Relaxed structures: Ba2SnO4

A uniaxial stress strained Ba2SnO4 along [100]. Positive strain is tensile. The atoms and the rest of the lattice relaxed, so that the only stress is the imposed one.

Ba2SnO4 (I4/mmm), relaxed in MS1 (VASP):
{"group": "I4/mmm", "cell": {"a": 4.18, "c": 13.308}, "sites": [["Ba", "4e", 0, 0, 0.3539], ["O", "4c", 0, 0.5, 0], ["O", "4e", 0, 0, 0.1561], ["Sn", "2a", 0, 0, 0]]}

Ba2SnO4 (I4/mmm), +1.5% uniaxial strain along [100], relaxed in r2SCAN (VASP):
{"group": "Immm", "cell": {"a": 4.151, "b": 4.224, "c": 13.258}, "sites": [["Ba", "4i", 0, 0, 0.354], ["O", "2b", 0, 0.5, 0.5], ["O", "2d", 0, 0.5, 0], ["O", "4i", 0, 0, 0.1558], ["Sn", "2a", 0, 0, 0]]}

Ba2SnO4 (I4/mmm), +1.5% uniaxial strain along [100], relaxed in PBEsol (VASP):
{"group": "Immm", "cell": {"a": 4.143, "b": 4.215, "c": 13.104}, "sites": [["Ba", "4i", 0, 0, 0.3544], ["O", "2b", 0, 0.5, 0.5], ["O", "2d", 0, 0.5, 0], ["O", "4i", 0, 0, 0.1576], ["Sn", "2a", 0, 0, 0]]}

Ba2SnO4 (I4/mmm), +1.5% uniaxial strain along [100], relaxed in MS1 (VASP):
{"group": "Immm", "cell": {"a": 4.169, "b": 4.243, "c": 13.252}, "sites": [["Ba", "4i", 0, 0, 0.3543], ["O", "2b", 0, 0.5, 0.5], ["O", "2d", 0, 0.5, 0], ["O", "4i", 0, 0, 0.1563], ["Sn", "2a", 0, 0, 0]]}

Ba2SnO4 (I4/mmm), +3% uniaxial strain along [100], relaxed in r2SCAN (VASP):
{"group": "Immm", "cell": {"a": 4.141, "b": 4.286, "c": 13.202}, "sites": [["Ba", "4i", 0, 0, 0.3544], ["O", "2b", 0, 0.5, 0.5], ["O", "2d", 0, 0.5, 0], ["O", "4i", 0, 0, 0.156], ["Sn", "2a", 0, 0, 0]]}

Ba2SnO4 (I4/mmm), +3% uniaxial strain along [100], relaxed in PBEsol (VASP):
{"group": "Immm", "cell": {"a": 4.135, "b": 4.278, "c": 13.048}, "sites": [["Ba", "4i", 0, 0, 0.3547], ["O", "2b", 0, 0.5, 0.5], ["O", "2d", 0, 0.5, 0], ["O", "4i", 0, 0, 0.1578], ["Sn", "2a", 0, 0, 0]]}

Ba2SnO4 (I4/mmm), +3% uniaxial strain along [100], relaxed in MS1 (VASP):
{"group": "Immm", "cell": {"a": 4.161, "b": 4.305, "c": 13.195}, "sites": [["Ba", "4i", 0, 0, 0.3546], ["O", "2b", 0, 0.5, 0.5], ["O", "2d", 0, 0.5, 0], ["O", "4i", 0, 0, 0.1565], ["Sn", "2a", 0, 0, 0]]}

Ba2SnO4 (I4/mmm), +4.5% uniaxial strain along [100], relaxed in r2SCAN (VASP):
{"group": "Immm", "cell": {"a": 4.132, "b": 4.349, "c": 13.147}, "sites": [["Ba", "4i", 0, 0, 0.3547], ["O", "2b", 0, 0.5, 0.5], ["O", "2d", 0, 0.5, 0], ["O", "4i", 0, 0, 0.1562], ["Sn", "2a", 0, 0, 0]]}

Ba2SnO4 (I4/mmm), +4.5% uniaxial strain along [100], relaxed in PBEsol (VASP):
{"group": "Immm", "cell": {"a": 4.126, "b": 4.34, "c": 12.993}, "sites": [["Ba", "4i", 0, 0, 0.3551], ["O", "2b", 0, 0.5, 0.5], ["O", "2d", 0, 0.5, 0], ["O", "4i", 0, 0, 0.158], ["Sn", "2a", 0, 0, 0]]}

Ba2SnO4 (I4/mmm), +4.5% uniaxial strain along [100], relaxed in MS1 (VASP):
{"group": "Immm", "cell": {"a": 4.153, "b": 4.368, "c": 13.136}, "sites": [["Ba", "4i", 0, 0, 0.3549], ["O", "2b", 0, 0.5, 0.5], ["O", "2d", 0, 0.5, 0], ["O", "4i", 0, 0, 0.1568], ["Sn", "2a", 0, 0, 0]]}

Ba2SnO4 (I4/mmm), +4.5% uniaxial strain along [100], other dimensions held, relaxed in r2SCAN (VASP):
{"group": "Immm", "cell": {"a": 4.161, "b": 4.349, "c": 13.317}, "sites": [["Ba", "4i", 0, 0, 0.3551], ["O", "2b", 0, 0.5, 0.5], ["O", "2d", 0, 0.5, 0], ["O", "4i", 0, 0, 0.155], ["Sn", "2a", 0, 0, 0]]}

Ba2SnO4 (I4/mmm), +4.5% uniaxial strain along [100], other dimensions held, relaxed in PBEsol (VASP):
{"group": "Immm", "cell": {"a": 4.153, "b": 4.34, "c": 13.162}, "sites": [["Ba", "4i", 0, 0, 0.3553], ["O", "2b", 0, 0.5, 0.5], ["O", "2d", 0, 0.5, 0], ["O", "4i", 0, 0, 0.1569], ["Sn", "2a", 0, 0, 0]]}

Ba2SnO4 (I4/mmm), +4.5% uniaxial strain along [100], other dimensions held, relaxed in MS1 (VASP):
{"group": "Immm", "cell": {"a": 4.18, "b": 4.368, "c": 13.309}, "sites": [["Ba", "4i", 0, 0, 0.3553], ["O", "2b", 0, 0.5, 0.5], ["O", "2d", 0, 0.5, 0], ["O", "4i", 0, 0, 0.1556], ["Sn", "2a", 0, 0, 0]]}
